Relaxed structures: AlB3N4

Hydrostatic pressure was applied to AlB3N4. The atoms and the lattice relaxed at each pressure.

AlB3N4 (Imm2), at 0.5 GPa, relaxed in PBE+D3(BJ) (VASP):
{"group": "Imm2", "cell": {"a": 2.636, "b": 13.042, "c": 4.703}, "sites": [["Al", "2b", 0, 0.5, 0.9719], ["B", "2a", 0, 0, 0.9767], ["B", "4d", 0, 0.2496, 0.0217], ["N", "2a", 0, 0, 0.6864], ["N", "2b", 0, 0.5, 0.6115], ["N", "4d", 0, 0.2489, 0.3551]]}

AlB3N4 (Imm2), at 1 GPa, relaxed in PBE+D3(BJ) (VASP):
{"group": "Imm2", "cell": {"a": 2.635, "b": 12.867, "c": 4.701}, "sites": [["Al", "2b", 0, 0.5, 0.9719], ["B", "2a", 0, 0, 0.9769], ["B", "4d", 0, 0.2495, 0.0216], ["N", "2a", 0, 0, 0.6866], ["N", "2b", 0, 0.5, 0.6115], ["N", "4d", 0, 0.2488, 0.3549]]}

AlB3N4 (Imm2), at 1.5 GPa, relaxed in PBE+D3(BJ) (VASP):
{"group": "Imm2", "cell": {"a": 2.633, "b": 12.716, "c": 4.699}, "sites": [["Al", "2b", 0, 0.5, 0.9718], ["B", "2a", 0, 0, 0.9768], ["B", "4d", 0, 0.2495, 0.0217], ["N", "2a", 0, 0, 0.6865], ["N", "2b", 0, 0.5, 0.6114], ["N", "4d", 0, 0.2487, 0.355]]}

AlB3N4 (Imm2), at 2 GPa, relaxed in PBE+D3(BJ) (VASP):
{"group": "Imm2", "cell": {"a": 2.631, "b": 12.581, "c": 4.697}, "sites": [["Al", "2b", 0, 0.5, 0.0281], ["B", "2a", 0, 0, 0.023], ["B", "4d", 0, 0.2494, 0.9784], ["N", "2a", 0, 0, 0.3132], ["N", "2b", 0, 0.5, 0.3884], ["N", "4d", 0, 0.2487, 0.6452]]}
